Relaxed structures: Al2GaP3

In Al2GaP3, every P atom was replaced by N, As or Sb. Each began in the structure of Al2GaP3, and the atoms and the lattice relaxed within its symmetry.

Al2GaP3 (R3), relaxed in r2SCAN+D3(BJ) (our DFT code):
{"group": "R3", "cell": {"a": 6.655, "c": 18.975}, "sites": [["Al", "3a", 0, 0, 0.5002], ["Al", "9b", 0.0003, 0.3333, 0.6666], ["Ga", "3a", 0, 0, 0.1671], ["Ga", "3a", 0, 0, 0.8336], ["P", "3a", 0, 0, 0.2917], ["P", "3a", 0, 0, 0.6248], ["P", "3a", 0, 0, 0.9582], ["P", "9b", 0.0006, 0.3335, 0.7915]]}

Al2GaP3 (R3), relaxed in optB88-vdW (CP2K):
{"group": "R3", "cell": {"a": 6.727, "c": 19.19}, "sites": [["Al", "3a", 0, 0, 0.5012], ["Al", "9b", 0, 0.3328, 0.3333], ["Ga", "3a", 0, 0, 0.1661], ["Ga", "3a", 0, 0, 0.8333], ["P", "3a", 0, 0, 0.2917], ["P", "3a", 0, 0, 0.6254], ["P", "3a", 0, 0, 0.9591], ["P", "9b", 0.0002, 0.3307, 0.4577]]}

Al2GaN3 (R3), relaxed in r2SCAN (our DFT code):
{"group": "R3", "cell": {"a": 5.422, "c": 15.172}, "sites": [["Al", "3a", 0, 0, 0.4994], ["Al", "9b", 0.0016, 0.3337, 0.3324], ["Ga", "3a", 0, 0, 0.1656], ["Ga", "3a", 0, 0, 0.8335], ["N", "3a", 0, 0, 0.2944], ["N", "3a", 0, 0, 0.6253], ["N", "3a", 0, 0, 0.9626], ["N", "9b", 0.0011, 0.3262, 0.4573]]}

Al2GaN3 (R3), relaxed in PBEsol (our DFT code):
{"group": "R3", "cell": {"a": 5.429, "c": 15.186}, "sites": [["Al", "3a", 0, 0, 0.5006], ["Al", "9b", 0.0005, 0.3349, 0.001], ["Ga", "3a", 0, 0, 0.1665], ["Ga", "3a", 0, 0, 0.8343], ["N", "3a", 0, 0, 0.0376], ["N", "3a", 0, 0, 0.3747], ["N", "3a", 0, 0, 0.7056], ["N", "9b", 0.0077, 0.34, 0.2092]]}

Al2GaN3 (R3), relaxed in optB88-vdW (CP2K):
{"group": "R3", "cell": {"a": 5.465, "c": 15.339}, "sites": [["Al", "3a", 0, 0, 0.4998], ["Al", "9b", 0.0017, 0.3334, 0.3326], ["Ga", "3a", 0, 0, 0.1655], ["Ga", "3a", 0, 0, 0.8333], ["N", "3a", 0, 0, 0.2948], ["N", "3a", 0, 0, 0.6253], ["N", "3a", 0, 0, 0.9634], ["N", "9b", 0.0013, 0.3236, 0.4567]]}

Al2GaAs3 (R3), relaxed in PBEsol (our DFT code):
{"group": "R3", "cell": {"a": 6.926, "c": 19.744}, "sites": [["Al", "3a", 0, 0, 0.4997], ["Al", "9b", 0.0004, 0.3334, 0.0001], ["As", "3a", 0, 0, 0.0418], ["As", "3a", 0, 0, 0.3751], ["As", "3a", 0, 0, 0.7082], ["As", "9b", 0.0002, 0.3339, 0.5418], ["Ga", "3a", 0, 0, 0.1664], ["Ga", "3a", 0, 0, 0.8328]]}

Al2GaAs3 (R3), relaxed in r2SCAN+D3(BJ) (our DFT code):
{"group": "R3", "cell": {"a": 6.899, "c": 19.682}, "sites": [["Al", "3a", 0, 0, 0.5004], ["Al", "9b", 0.0001, 0.3337, 0.3332], ["As", "3a", 0, 0, 0.2917], ["As", "3a", 0, 0, 0.6249], ["As", "3a", 0, 0, 0.9583], ["As", "9b", 0, 0.3333, 0.1247], ["Ga", "3a", 0, 0, 0.1671], ["Ga", "3a", 0, 0, 0.8337]]}

Al2GaAs3 (R3), relaxed in optB88-vdW (CP2K):
{"group": "R3", "cell": {"a": 7.019, "c": 20.042}, "sites": [["Al", "3a", 0, 0, 0.5006], ["Al", "9b", 0.0005, 0.3337, 0.3332], ["As", "3a", 0, 0, 0.2921], ["As", "3a", 0, 0, 0.6248], ["As", "3a", 0, 0, 0.9592], ["As", "9b", 0.0002, 0.3311, 0.4576], ["Ga", "3a", 0, 0, 0.1669], ["Ga", "3a", 0, 0, 0.8339]]}

Al2GaSb3 (R3), relaxed in r2SCAN (our DFT code):
{"group": "R3", "cell": {"a": 7.523, "c": 21.492}, "sites": [["Al", "3a", 0, 0, 0.4996], ["Al", "9b", 0.0003, 0.333, 0], ["Ga", "3a", 0, 0, 0.1666], ["Ga", "3a", 0, 0, 0.8328], ["Sb", "3a", 0, 0, 0.0424], ["Sb", "3a", 0, 0, 0.3751], ["Sb", "3a", 0, 0, 0.7086], ["Sb", "9b", 0.0004, 0.3348, 0.5417]]}

Al2GaSb3 (R3), relaxed in PBEsol (our DFT code):
{"group": "R3", "cell": {"a": 7.498, "c": 21.402}, "sites": [["Al", "3a", 0, 0, 0.5002], ["Al", "9b", 0.0007, 0.3337, 0.6667], ["Ga", "3a", 0, 0, 0.1673], ["Ga", "3a", 0, 0, 0.8333], ["Sb", "3a", 0, 0, 0.2915], ["Sb", "3a", 0, 0, 0.6249], ["Sb", "3a", 0, 0, 0.9575], ["Sb", "9b", 0.0019, 0.3338, 0.7917]]}

Al2GaSb3 (R3), relaxed in optB88-vdW (CP2K):
{"group": "R3", "cell": {"a": 7.61, "c": 21.744}, "sites": [["Al", "3a", 0, 0, 0.4976], ["Al", "9b", 0.0004, 0.3316, 0.6665], ["Ga", "3a", 0, 0, 0.1667], ["Ga", "3a", 0, 0, 0.8358], ["Sb", "3a", 0, 0, 0.0411], ["Sb", "3a", 0, 0, 0.3735], ["Sb", "3a", 0, 0, 0.7099], ["Sb", "9b", 0.0033, 0.3357, 0.2087]]}

Al2GaAs3 (R3), held on the lattice of Al2GaP3, relaxed in r2SCAN (our DFT code):
{"group": "R3", "cell": {"a": 6.683, "c": 19.054}, "sites": [["Al", "3a", 0, 0, 0.4998], ["Al", "9b", 0.0006, 0.3335, 0], ["As", "3a", 0, 0, 0.0418], ["As", "3a", 0, 0, 0.3753], ["As", "3a", 0, 0, 0.7082], ["As", "9b", 0.0002, 0.3338, 0.542], ["Ga", "3a", 0, 0, 0.1663], ["Ga", "3a", 0, 0, 0.8326]]}

Al2GaAs3 (R3), held on the lattice of Al2GaP3, relaxed in PBEsol (our DFT code):
{"group": "R3", "cell": {"a": 6.672, "c": 19.009}, "sites": [["Al", "3a", 0, 0, 0.5], ["Al", "9b", 0.0007, 0.3335, 0], ["As", "3a", 0, 0, 0.0419], ["As", "3a", 0, 0, 0.3754], ["As", "3a", 0, 0, 0.7081], ["As", "9b", 0.0003, 0.3344, 0.5419], ["Ga", "3a", 0, 0, 0.1663], ["Ga", "3a", 0, 0, 0.8325]]}

Al2GaAs3 (R3), held on the lattice of Al2GaP3, relaxed in optB88-vdW (CP2K):
{"group": "R3", "cell": {"a": 6.727, "c": 19.19}, "sites": [["Al", "3a", 0, 0, 0.4983], ["Al", "9b", 0.0001, 0.3326, 0.6667], ["As", "3a", 0, 0, 0.041], ["As", "3a", 0, 0, 0.3743], ["As", "3a", 0, 0, 0.7087], ["As", "9b", 0.0032, 0.3362, 0.209], ["Ga", "3a", 0, 0, 0.1665], ["Ga", "3a", 0, 0, 0.834]]}
